Rh8AgAu (P2/m)

This crystal was derived from Pt4Ag (R-3m) by replacing 50% of the Ag by Au in an ordered pattern, then replacing Pt by Cu, then replacing Cu by Rh.

The geometry is from r2SCAN (500 eV cutoff) under symmetry constraints. Values from the hybrid HSE03, PBEsol and the machine-learned potential PET-OMat-S follow a separate relaxation.

Computing times, on virtual CPUs of a shared AMD EPYC server
Method | k-points | One run
r2SCAN | 12×7×3 | 1.7 min on 1 CPU
PBEsol | 12×7×3 | 62 s on 1 CPU
r2SCAN+SOC | 12×7×3 | 2.2 min on 2 CPUs
HSE03 | 11×7×3 | 52 s on 8 CPUs
PET-OMat-S | n/a | under 1 s on 1 CPU
One run is the wall time to compute the 10-atom cell from scratch, at fixed geometry with those k-points, plus any analysis of its bands, orbitals and charges, which differs between methods.

HSE03 tends to make a metal's bands too wide and its moments too large, so a GGA is often nearer to measurement. HSE03 is the screened hybrid HSE with about the range that was first printed for it, which is shorter than HSE06's. The density of states is a broadened average over interpolated bands, and can be 20% or more from the value at the Fermi level itself.

The crystal is monoclinic, P2/m (No. 10), with a = 4.718 Å, b = 2.722 Å, c = 11.327 Å, β = 98.0°. Its sites are Au 1a (0, 0, 0); Ag 1e (1/2, 1/2, 0); Rh 2m (0.199, 0, 0.5971), 2n (0.301, 1/2, 0.4041), 2n (0.096, 1/2, 0.7883), 2m (0.403, 0, 0.2129).

Formation energy (eV/atom): r2SCAN gives 0.082, PBEsol gives 0.083, PET-OMat-S gives 0.084
Volume per atom (Å³): r2SCAN gives 14.40, HSE03 gives 14.27, PBEsol gives 14.13, PET-OMat-S gives 14.76
Bulk modulus (GPa): r2SCAN gives 235, PBEsol gives 252, PET-OMat-S gives 205
Density of states at E_F (states/eV per atom): r2SCAN gives 1.21, HSE03 gives 0.91, PBEsol gives 1.24
Shear modulus (GPa): r2SCAN gives 106, PBEsol gives 117, PET-OMat-S gives 93
Debye temperature from elasticity (K): r2SCAN gives 391, PBEsol gives 408, PET-OMat-S gives 367

It has no band gap in r2SCAN, and the states at the Fermi level are mainly Rh d. It has none in HSE03 either.

At 0 K, PBEsol finds no imaginary vibration at the zone centre. In r2SCAN it is unstable against its elements.